Computed properties of MgSn2ZnO4 (Pmmm)

MgSn2ZnO4 was modelled from MgCd2ZnO4 (Pmmm; itself made from ZnO by substitution) by replacing Cd by Sn.

How was it computed?
We optimised the atoms and lattice with plane-wave r2SCAN in VASP, keeping the symmetry. For comparison we relaxed it with PBE (VASP) and the machine-learned potential MACE-MPA-0.

Computing times, on virtual CPUs of a shared server
Method | k-points | One run
r2SCAN (VASP) | 12×9×6 | 2.7 min on 12 CPUs
PBE (VASP) | 12×9×6 | 4.2 min on 2 CPUs
MACE-MPA-0 | n/a | under 1 s on 1 CPU
One run is the wall time to compute the 8-atom cell from scratch, at fixed geometry with those k-points, plus any analysis of its bands, orbitals and charges, which differs between methods.

The cell's proportions changed by 28% as it relaxed. A machine-learned potential finds that this structure, once disturbed, distorts and gains at least 258 meV per atom. The density of states is a broadened average over interpolated bands, and can be 20% or more from the value at the Fermi level itself.

Where are the atoms?
Orthorhombic, Pmmm (No. 47), with a = 3.152 Å, b = 4.175 Å, c = 8.281 Å
O 2r (0, 1/2, 0.168), 1d (1/2, 0, 1/2), 1b (1/2, 0, 0)
Mg 1f (1/2, 1/2, 0)
Zn 1h (1/2, 1/2, 1/2)
Sn 2q (0, 0, 0.230)

What does the calculation predict?
Formation energy (eV/atom): r2SCAN gives −1.297, PBE gives −1.218, MACE-MPA-0 gives −1.362
Volume per atom (Å³): r2SCAN gives 13.62, PBE gives 13.96, MACE-MPA-0 gives 13.72
Density of states at E_F (states/eV per atom): r2SCAN gives 0.27, PBE gives 0.27

It has no band gap in r2SCAN, and the states at the Fermi level are mainly O p and Sn s.

What is known of its stability?
At 0 K, MACE-MPA-0 finds it unstable against strain.